Crystal record: BaSrCd2Zn2N4 (Amm2)

This crystal was modelled from SrCaZnN2 (I4mm) by replacing 50% of the Sr by Ba in an ordered pattern, then replacing Ca by Cd.

r2SCAN: meta-GGA DFT (our DFT code), gave the structure
PBEsol: plane-wave DFT (our DFT code), relaxed for itself
PET-MAD-S 1.6: machine-learned potential, relaxed for itself

Computing times, on virtual CPUs of a shared AMD EPYC server
Method | k-points | One run
r2SCAN (our DFT code) | 6×6×6 | 2 min on 1 CPU
r2SCAN (VASP) | 6×6×6 | not given
PBEsol (our DFT code) | 6×6×6 | 76 s on 1 CPU
TM (VASP) | 6×6×6 | not given
HSE06 (VASP) | 6×6×6 | not given
PET-MAD-S 1.6 | n/a | under 1 s on 1 CPU
One run is the wall time to compute the 10-atom cell from scratch, at fixed geometry with those k-points, plus any analysis of its bands, orbitals and charges, which differs between methods. HSE06 (VASP) takes its exact exchange from every second k-point along each axis.

A machine-learned potential finds that this structure, once disturbed, distorts and gains at least 76 meV per atom.

{"space_group": "Amm2 (No. 38)", "abc_angstrom": [5.032, 5.08, 13.94], "angles": [90, 90, 90], "sites": [["N", "2a", 0, 0, 0.5238], ["N", "2b", 0.5, 0, 0.0491], ["N", "2a", 0, 0, 0.7859], ["N", "2b", 0.5, 0, 0.3111], ["Cd", "2b", 0.5, 0, 0.7983], ["Cd", "2a", 0, 0, 0.3115], ["Zn", "2a", 0, 0, 0.6533], ["Zn", "2b", 0.5, 0, 0.1765], ["Ba", "2a", 0, 0, 0.9843], ["Sr", "2b", 0.5, 0, 0.4974]]}

Property | Method and value
Formation energy (eV/atom) | r2SCAN gives −0.048, PBEsol gives 0.007, PET-MAD-S 1.6 gives −0.087
Volume per atom (Å³) | r2SCAN gives 17.82, PBEsol gives 17.36, PET-MAD-S 1.6 gives 17.70
Bulk modulus (GPa) | PET-MAD-S 1.6 gives 75
Highest TO phonon at Γ (cm⁻¹) | PBEsol gives 705, PET-MAD-S 1.6 gives 706

It has no band gap in r2SCAN. It has none in HSE06 either.

At 0 K, PBEsol finds it unstable, with imaginary vibration at the zone centre (down to 60i cm⁻¹).